Relaxed structures: Pb4Cd2Se5Te

In Pb4Cd2Se5Te, every Cd atom was replaced by Zn or Hg. Each began in the structure of Pb4Cd2Se5Te, and the atoms and the lattice relaxed within its symmetry.

Pb4Cd2Se5Te (P-3m1), relaxed in BEEF-vdW (VASP):
{"group": "P-3m1", "cell": {"a": 4.373, "c": 21.377}, "sites": [["Cd", "2d", "1/3", "2/3", 0.4168], ["Pb", "2c", 0, 0, 0.258], ["Pb", "2d", "1/3", "2/3", 0.914], ["Se", "1a", 0, 0, 0], ["Se", "2d", "1/3", "2/3", 0.1719], ["Se", "2d", "1/3", "2/3", 0.6556], ["Te", "1b", 0, 0, 0.5]]}

Pb4Zn2Se5Te (P-3m1), unstable to distortion according to a learned potential, relaxed in BEEF-vdW (VASP):
{"group": "P-3m1", "cell": {"a": 4.276, "c": 21.151}, "sites": [["Pb", "2c", 0, 0, 0.2666], ["Pb", "2d", "1/3", "2/3", 0.9111], ["Se", "1a", 0, 0, 0], ["Se", "2d", "1/3", "2/3", 0.1776], ["Se", "2d", "1/3", "2/3", 0.6439], ["Te", "1b", 0, 0, 0.5], ["Zn", "2d", "1/3", "2/3", 0.4223]]}

Pb4Hg2Se5Te (P-3m1), unstable to distortion according to a learned potential, relaxed in BEEF-vdW (VASP):
{"group": "P-3m1", "cell": {"a": 4.401, "c": 21.361}, "sites": [["Hg", "2d", "1/3", "2/3", 0.4172], ["Pb", "2c", 0, 0, 0.2572], ["Pb", "2d", "1/3", "2/3", 0.9143], ["Se", "1a", 0, 0, 0], ["Se", "2d", "1/3", "2/3", 0.1707], ["Se", "2d", "1/3", "2/3", 0.6601], ["Te", "1b", 0, 0, 0.5]]}

Pb4Zn2Se5Te (P-3m1), held on the lattice of Pb4Cd2Se5Te, relaxed in r2SCAN (our DFT code):
{"group": "P-3m1", "cell": {"a": 4.297, "c": 21.056}, "sites": [["Pb", "2c", 0, 0, 0.2665], ["Pb", "2d", "1/3", "2/3", 0.9111], ["Se", "1a", 0, 0, 0], ["Se", "2d", "1/3", "2/3", 0.1776], ["Se", "2d", "1/3", "2/3", 0.6438], ["Te", "1b", 0, 0, 0.5], ["Zn", "2d", "1/3", "2/3", 0.4222]]}

Pb4Zn2Se5Te (P-3m1), held on the lattice of Pb4Cd2Se5Te, relaxed in PBEsol (our DFT code):
{"group": "P-3m1", "cell": {"a": 4.248, "c": 20.771}, "sites": [["Pb", "2c", 0, 0, 0.2673], ["Pb", "2d", "1/3", "2/3", 0.9109], ["Se", "1a", 0, 0, 0], ["Se", "2d", "1/3", "2/3", 0.1781], ["Se", "2d", "1/3", "2/3", 0.6427], ["Te", "1b", 0, 0, 0.5], ["Zn", "2d", "1/3", "2/3", 0.4223]]}

Pb4Zn2Se5Te (P-3m1), held on the lattice of Pb4Cd2Se5Te, relaxed in BEEF-vdW (VASP):
{"group": "P-3m1", "cell": {"a": 4.374, "c": 21.382}, "sites": [["Pb", "2c", 0, 0, 0.2657], ["Pb", "2d", "1/3", "2/3", 0.9114], ["Se", "1a", 0, 0, 0], ["Se", "2d", "1/3", "2/3", 0.177], ["Se", "2d", "1/3", "2/3", 0.6452], ["Te", "1b", 0, 0, 0.5], ["Zn", "2d", "1/3", "2/3", 0.422]]}

Pb4Zn2Se5Te (P-3m1), held on the lattice of Pb4Cd2Se5Te, relaxed in r2SCAN+SOC (our DFT code):
{"group": "P-3m1", "cell": {"a": 4.291, "c": 21.05}, "sites": [["Pb", "2c", 0, 0, 0.2662], ["Pb", "2d", "1/3", "2/3", 0.9112], ["Se", "1a", 0, 0, 0], ["Se", "2d", "1/3", "2/3", 0.1775], ["Se", "2d", "1/3", "2/3", 0.6435], ["Te", "1b", 0, 0, 0.5], ["Zn", "2d", "1/3", "2/3", 0.4217]]}
